Relaxed structures: NaLiTe

Films of NaLiTe were cut with (001), (010) or (100) faces. Each has the bulk's composition, and bare surfaces. The in-plane lattice was held at the bulk's, and all atoms relaxed.

NaLiTe (Pnma), relaxed in HSE06 (VASP):
{"group": "Pnma", "cell": {"a": 7.682, "b": 4.577, "c": 8.312}, "sites": [["Li", "4c", 0.1425, 0.25, 0.4291], ["Na", "4c", 0.0156, 0.25, 0.815], ["Te", "4c", 0.2246, 0.75, 0.6082]]}

NaLiTe (Pnma), relaxed in r2SCAN (VASP):
{"group": "Pnma", "cell": {"a": 7.678, "b": 4.572, "c": 8.347}, "sites": [["Li", "4c", 0.1419, 0.25, 0.431], ["Na", "4c", 0.0175, 0.25, 0.8159], ["Te", "4c", 0.2262, 0.75, 0.6096]]}

The (001) surface of NaLiTe (Pnma), 8.3 Å film, relaxed in HSE06 (VASP):
12
Lattice="7.6845 0 0 0 4.5775 0 0 0 20.196" pbc="T T F"
Na 7.478 1.144 6.674
Te 5.633 3.433 7.228
Li 3.005 3.433 7.576
Li 4.923 1.144 8.576
Te 2.081 1.144 8.776
Na 7.618 3.433 9.587
Na 3.775 3.433 10.609
Te 5.923 1.144 11.42
Li 1.081 1.144 11.62
Li 6.847 3.433 12.62
Te 1.791 3.433 12.968
Na 3.636 1.144 13.522

The (001) surface of NaLiTe (Pnma), 8.3 Å film, relaxed in PBEsol (GPAW):
12
Lattice="7.6322 0 0 0 4.5597 0 0 0 20.196" pbc="T T F"
Na 7.438 1.14 6.688
Te 5.602 3.42 7.236
Li 2.967 3.42 7.564
Li 4.898 1.14 8.605
Te 2.061 1.14 8.798
Na 7.562 3.42 9.598
Na 3.746 3.42 10.598
Te 5.877 1.14 11.398
Li 1.082 1.14 11.591
Li 6.784 3.42 12.632
Te 1.786 3.42 12.96
Na 3.622 1.14 13.508

The (001) surface of NaLiTe (Pnma), 8.3 Å film, relaxed in r2SCAN (VASP):
12
Lattice="7.6786 0 0 0 4.5706 0 0 0 20.196" pbc="T T F"
Na 7.483 1.143 6.666
Te 5.639 3.428 7.221
Li 3.001 3.428 7.57
Li 4.917 1.143 8.578
Te 2.072 1.143 8.785
Na 7.603 3.428 9.588
Na 3.763 3.428 10.608
Te 5.911 1.143 11.411
Li 1.077 1.143 11.618
Li 6.84 3.428 12.626
Te 1.8 3.428 12.975
Na 3.644 1.143 13.53

The (010) surface of NaLiTe (Pnma), 9.1 Å film, relaxed in HSE06 (VASP):
24
Lattice="8.3069 0 0 0 7.6845 0 0 0 19.8396" pbc="T T F"
Li 3.127 0.946 6.49
Te 0.688 2.118 6.482
Li 1.026 4.789 6.49
Te 3.466 5.96 6.482
Na 6.704 0.112 6.674
Na 5.757 3.955 6.674
Te 4.953 1.725 8.683
Te 7.507 5.567 8.683
Li 7.728 2.731 8.791
Na 2.608 3.741 8.787
Li 4.733 6.573 8.791
Na 1.545 7.584 8.787
Li 3.574 1.111 11.048
Li 0.579 4.954 11.048
Na 6.762 0.101 11.053
Na 5.699 3.943 11.053
Te 0.8 2.117 11.156
Te 3.354 5.959 11.156
Na 2.55 3.73 13.165
Na 1.603 7.572 13.165
Li 7.28 2.896 13.35
Li 5.18 6.738 13.35
Te 4.841 1.724 13.358
Te 7.619 5.566 13.358

The (010) surface of NaLiTe (Pnma), 9.1 Å film, relaxed in PBEsol (GPAW):
24
Lattice="8.2782 0 0 0 7.6322 0 0 0 19.8396" pbc="T T F"
Li 3.136 0.962 6.507
Te 0.665 2.091 6.496
Li 1.003 4.779 6.507
Te 3.474 5.907 6.496
Na 6.652 0.085 6.662
Na 5.765 3.901 6.662
Te 4.934 1.716 8.688
Te 7.483 5.532 8.688
Li 7.672 2.691 8.808
Na 2.589 3.722 8.79
Li 4.745 6.507 8.808
Na 1.55 7.538 8.79
Na 6.728 0.094 11.049
Li 3.533 1.126 11.031
Na 5.69 3.91 11.049
Li 0.606 4.942 11.031
Te 0.795 2.101 11.152
Te 3.344 5.917 11.152
Na 2.513 3.731 13.178
Na 1.626 7.547 13.178
Te 4.804 1.725 13.343
Li 7.275 2.854 13.333
Te 7.614 5.541 13.343
Li 5.142 6.67 13.333

The (010) surface of NaLiTe (Pnma), 9.1 Å film, relaxed in r2SCAN (VASP):
24
Lattice="8.3499 0 0 0 7.6786 0 0 0 19.8396" pbc="T T F"
Li 3.163 0.942 6.484
Te 0.682 2.089 6.491
Li 1.012 4.781 6.484
Te 3.493 5.928 6.491
Na 6.715 0.09 6.655
Na 5.81 3.93 6.655
Te 4.972 1.729 8.683
Te 7.553 5.568 8.683
Li 7.733 2.71 8.793
Na 2.604 3.737 8.794
Li 4.792 6.549 8.793
Na 1.571 7.577 8.794
Na 6.779 0.102 11.046
Li 3.558 1.13 11.047
Na 5.745 3.941 11.046
Li 0.617 4.969 11.047
Te 0.797 2.111 11.157
Te 3.378 5.95 11.157
Na 2.54 3.749 13.185
Na 1.635 7.588 13.185
Te 4.857 1.751 13.349
Te 7.668 5.59 13.349
Li 7.338 2.898 13.355
Li 5.187 6.737 13.355

The (100) surface of NaLiTe (Pnma), 11.4 Å film, relaxed in HSE06 (VASP):
18
Lattice="4.5775 0 0 0 8.3069 0 0 0 24.0724" pbc="T T F"
Te 1.144 3.622 6.654
Li 3.433 4.599 7.305
Na 3.433 1.764 7.852
Na 1.144 6.445 8.499
Li 1.144 3.535 9.363
Te 3.433 5.103 10.095
Te 1.144 0.795 10.172
Li 3.433 7.736 10.991
Na 3.433 2.544 11.837
Na 1.144 5.763 12.235
Li 1.144 0.571 13.082
Te 3.433 7.512 13.901
Te 1.144 3.203 13.977
Li 3.433 4.772 14.71
Na 3.433 1.862 15.573
Na 1.144 6.543 16.22
Li 1.144 3.708 16.767
Te 3.433 4.685 17.418

The (100) surface of NaLiTe (Pnma), 11.4 Å film, relaxed in PBEsol (GPAW):
18
Lattice="4.5597 0 0 0 8.2782 0 0 0 24.0724" pbc="T T F"
Te 1.14 3.572 6.68
Li 3.42 4.582 7.319
Na 3.42 1.739 7.888
Na 1.14 6.425 8.509
Li 1.14 3.522 9.397
Te 3.42 5.083 10.112
Te 1.14 0.79 10.18
Li 3.42 7.708 10.999
Na 3.42 2.526 11.844
Na 1.14 5.752 12.228
Li 1.14 0.57 13.074
Te 3.42 7.488 13.893
Te 1.14 3.195 13.96
Li 3.42 4.757 14.675
Na 3.42 1.854 15.563
Na 1.14 6.539 16.184
Li 1.14 3.696 16.753
Te 3.42 4.706 17.392

The (100) surface of NaLiTe (Pnma), 11.4 Å film, relaxed in r2SCAN (VASP):
18
Lattice="4.5706 0 0 0 8.3499 0 0 0 24.0724" pbc="T T F"
Te 1.143 3.633 6.648
Li 3.428 4.61 7.313
Na 3.428 1.755 7.801
Na 1.143 6.475 8.516
Li 1.143 3.548 9.363
Te 3.428 5.13 10.107
Te 1.143 0.804 10.16
Li 3.428 7.784 10.968
Na 3.428 2.554 11.823
Na 1.143 5.796 12.25
Li 1.143 0.566 13.105
Te 3.428 7.546 13.912
Te 1.143 3.22 13.966
Li 3.428 4.802 14.709
Na 3.428 1.874 15.557
Na 1.143 6.595 16.271
Li 1.143 3.739 16.759
Te 3.428 4.717 17.424
